Computed properties of CaCd4La (F-43m)

This crystal was derived from BaMg4La (F-43m; itself made from LaRh2 by substitution) by replacing Mg by Cd, then replacing Ba by Ca.

How was it computed?
We optimised the atoms and lattice with plane-wave PBEsol in VASP, keeping the symmetry. For comparison we relaxed it with the machine-learned potential PET-MAD-S 1.6.

Computing times, on virtual CPUs of a shared server
Method | k-points | One run
PBEsol (VASP) | 7×7×7 | 76 s on 1 CPU
PET-MAD-S 1.6 | n/a | under 1 s on 1 CPU
One run is the wall time to compute the 6-atom cell from scratch, at fixed geometry with those k-points, plus any analysis of its bands, orbitals and charges, which differs between methods.

The density of states is a broadened average over interpolated bands, and can be 20% or more from the value at the Fermi level itself.

Where are the atoms?
The crystal is cubic (F-43m). Its primitive cell in extended XYZ format, in Å:
6
Lattice="-4.1969 -2.9676 2.9676 -4.1969 -2.9676 -2.9676 0 -5.9353 0" pbc="T T T"
Cd -5.244 -7.415 0
Cd -3.15 -5.935 1.48
Cd -3.15 -5.935 -1.48
Cd -5.244 -4.455 0
Ca 0 0 0
La -2.098 -2.968 0

What does the calculation predict?
Method | Formation energy (eV/atom) | Volume per atom (Å³) | Bulk modulus (GPa) | Density of states at E_F (states/eV per atom)
PBEsol | −0.343 | 24.64 | n/a | 0.50
PET-MAD-S 1.6 | −0.381 | 25.26 | 55 | n/a

It has no band gap in PBEsol.

What is known of its stability?
At 0 K, PET-MAD-S 1.6 finds no imaginary vibration in a supercell of 48 atoms.